Relaxed structures: GeSi3

In GeSi3, every Ge atom was replaced by C or Pb. Each began in the structure of GeSi3, and the atoms and the lattice relaxed within its symmetry.

PbSi3 (P-4m2), relaxed in PBEsol (Quantum ESPRESSO):
{"group": "P-4m2", "cell": {"a": 4.059, "c": 5.861}, "sites": [["Pb", "1d", 0, 0, 0.5], ["Si", "1b", 0.5, 0.5, 0], ["Si", "2g", 0, 0.5, 0.7828]]}

PbSi3 (P-4m2), held on the lattice of GeSi3, relaxed in PBEsol (Quantum ESPRESSO):
{"group": "P-4m2", "cell": {"a": 3.879, "c": 5.48}, "sites": [["Pb", "1d", 0, 0, 0.5], ["Si", "1b", 0.5, 0.5, 0], ["Si", "2g", 0, 0.5, 0.7852]]}
